Relaxed structures: Sc5In3N8

A uniaxial stress strained Sc5In3N8 along [010]. Positive strain is tensile. The atoms and the rest of the lattice relaxed, so that the only stress is the imposed one.

Sc5In3N8 (Pmm2), +0.8% uniaxial strain along [010], relaxed in PBE (VASP):
{"group": "Pmm2", "cell": {"a": 3.253, "b": 9.268, "c": 6.447}, "sites": [["In", "1c", 0.5, 0, 0.757], ["In", "2g", 0, 0.2522, 0.4969], ["N", "1a", 0, 0, 0.0175], ["N", "1a", 0, 0, 0.4996], ["N", "1b", 0, 0.5, 0.0006], ["N", "1b", 0, 0.5, 0.4977], ["N", "2h", 0.5, 0.2508, 0.2358], ["N", "2h", 0.5, 0.2563, 0.758], ["Sc", "1c", 0.5, 0, 0.2503], ["Sc", "1d", 0.5, 0.5, 0.2466], ["Sc", "1d", 0.5, 0.5, 0.7494], ["Sc", "2g", 0, 0.2515, 0]]}

Sc5In3N8 (Pmm2), +1.6% uniaxial strain along [010], relaxed in PBE (VASP):
{"group": "Pmm2", "cell": {"a": 3.247, "b": 9.342, "c": 6.432}, "sites": [["In", "1c", 0.5, 0, 0.7569], ["In", "2g", 0, 0.2524, 0.497], ["N", "1a", 0, 0, 0.017], ["N", "1a", 0, 0, 0.4996], ["N", "1b", 0, 0.5, 0.0006], ["N", "1b", 0, 0.5, 0.4976], ["N", "2h", 0.5, 0.2508, 0.2361], ["N", "2h", 0.5, 0.2567, 0.7579], ["Sc", "1c", 0.5, 0, 0.2504], ["Sc", "1d", 0.5, 0.5, 0.2468], ["Sc", "1d", 0.5, 0.5, 0.7493], ["Sc", "2g", 0, 0.2517, 0.9999]]}

Sc5In3N8 (Pmm2), +2.4% uniaxial strain along [010], relaxed in PBE (VASP):
{"group": "Pmm2", "cell": {"a": 3.241, "b": 9.415, "c": 6.418}, "sites": [["In", "1c", 0.5, 0, 0.7567], ["In", "2g", 0, 0.2526, 0.4971], ["N", "1a", 0, 0, 0.0165], ["N", "1a", 0, 0, 0.4995], ["N", "1b", 0, 0.5, 0.0006], ["N", "1b", 0, 0.5, 0.4976], ["N", "2h", 0.5, 0.2508, 0.2364], ["N", "2h", 0.5, 0.2571, 0.7578], ["Sc", "1c", 0.5, 0, 0.2506], ["Sc", "1d", 0.5, 0.5, 0.247], ["Sc", "1d", 0.5, 0.5, 0.7492], ["Sc", "2g", 0, 0.2519, 0.9998]]}

Sc5In3N8 (Pmm2), +2.4% uniaxial strain along [010], other dimensions held, relaxed in PBE (VASP):
{"group": "Pmm2", "cell": {"a": 3.259, "b": 9.415, "c": 6.464}, "sites": [["In", "1c", 0.5, 0, 0.7565], ["In", "2g", 0, 0.2525, 0.4972], ["N", "1a", 0, 0, 0.0169], ["N", "1a", 0, 0, 0.4995], ["N", "1b", 0, 0.5, 0.0007], ["N", "1b", 0, 0.5, 0.4976], ["N", "2h", 0.5, 0.2509, 0.2361], ["N", "2h", 0.5, 0.257, 0.7581], ["Sc", "1c", 0.5, 0, 0.2499], ["Sc", "1d", 0.5, 0.5, 0.2469], ["Sc", "1d", 0.5, 0.5, 0.7493], ["Sc", "2g", 0, 0.252, 0]]}
